Relaxed structures: Sc2InGaO6

A uniaxial stress strained Sc2InGaO6 along [11-20]. Positive strain is tensile. The atoms and the rest of the lattice relaxed, so that the only stress is the imposed one.

Sc2InGaO6 (P-3m1), -1.5% uniaxial strain along [11-20], relaxed in PBE (VASP):
{"group": "C2/m", "cell": {"a": 5.967, "b": 3.351, "c": 12.602, "beta": 90.25}, "sites": [["Ga", "2c", 0, 0, 0.5], ["In", "2a", 0, 0, 0], ["O", "4i", 0.009, 0, 0.2559], ["O", "4i", 0.1615, 0.5, 0.5733], ["O", "4i", 0.1661, 0.5, 0.9145], ["Sc", "4i", 0.1614, 0.5, 0.7441]]}

Sc2InGaO6 (P-3m1), +1.5% uniaxial strain along [11-20], relaxed in PBE (VASP):
{"group": "C2/m", "cell": {"a": 5.821, "b": 3.453, "c": 12.583, "beta": 90.27}, "sites": [["Ga", "2c", 0, 0, 0.5], ["In", "2a", 0, 0, 0], ["O", "4i", 0.0093, 0, 0.2559], ["O", "4i", 0.1672, 0.5, 0.0853], ["O", "4i", 0.1721, 0.5, 0.4268], ["Sc", "4i", 0.1721, 0.5, 0.2558]]}

Sc2InGaO6 (P-3m1), +3% uniaxial strain along [11-20], relaxed in PBE (VASP):
{"group": "C2/m", "cell": {"a": 5.751, "b": 3.504, "c": 12.578, "beta": 90.54}, "sites": [["Ga", "2c", 0, 0, 0.5], ["In", "2a", 0, 0, 0], ["O", "4i", 0.0192, 0, 0.2557], ["O", "4i", 0.1676, 0.5, 0.0852], ["O", "4i", 0.1778, 0.5, 0.4266], ["Sc", "4i", 0.1779, 0.5, 0.2557]]}

Sc2InGaO6 (P-3m1), +3% uniaxial strain along [11-20], other dimensions held, relaxed in PBE (VASP):
{"group": "C2/m", "cell": {"a": 5.893, "b": 3.504, "c": 12.591, "beta": 90.0}, "sites": [["Ga", "2c", 0, 0, 0.5], ["In", "2a", 0, 0, 0], ["O", "4i", 0.0107, 0, 0.2556], ["O", "4i", 0.1675, 0.5, 0.0846], ["O", "4i", 0.1741, 0.5, 0.427], ["Sc", "4i", 0.1734, 0.5, 0.2556]]}
